Relaxed structures: MgIn2

In MgIn2, one Mg atom in 9 was replaced by Ag, Cd or Pb. All runs used one cell of 27 atoms, in which the atoms and the lattice relaxed.

MgIn2 (I4/mmm), relaxed in PBEsol (VASP):
{"group": "I4/mmm", "cell": {"a": 3.304, "c": 12.966}, "sites": [["In", "4e", 0, 0, 0.337], ["Mg", "2a", 0, 0, 0]]}

Ag substituting for Mg in MgIn2 (I4/mmm), 1 in 9, relaxed in PBEsol (VASP):
{"group": "I4/mmm", "cell": {"a": 9.81, "c": 13.075}, "sites": [["Ag", "2a", 0, 0, 0], ["In", "4e", 0, 0, 0.3387], ["In", "16m", 0.164, 0.164, 0.1605], ["In", "16n", 0, 0.3336, 0.338], ["Mg", "8h", 0.1672, 0.1672, 0.5], ["Mg", "8i", 0, 0.3279, 0]]}

Cd substituting for Mg in MgIn2 (I4/mmm), 1 in 9, relaxed in PBEsol (VASP):
{"group": "I4/mmm", "cell": {"a": 9.909, "c": 12.999}, "sites": [["Cd", "2a", 0, 0, 0], ["In", "4e", 0, 0, 0.3366], ["In", "16m", 0.1669, 0.1669, 0.1641], ["In", "16n", 0, 0.3345, 0.3381], ["Mg", "8h", 0.1668, 0.1668, 0.5], ["Mg", "8i", 0, 0.3297, 0]]}

Pb substituting for Mg in MgIn2 (I4/mmm), 1 in 9, relaxed in PBEsol (VASP):
{"group": "I4/mmm", "cell": {"a": 10.032, "c": 12.92}, "sites": [["In", "4e", 0, 0, 0.3355], ["In", "16m", 0.1704, 0.1704, 0.1662], ["In", "16n", 0, 0.3353, 0.3378], ["Mg", "8h", 0.1663, 0.1663, 0.5], ["Mg", "8i", 0, 0.3337, 0], ["Pb", "2a", 0, 0, 0]]}
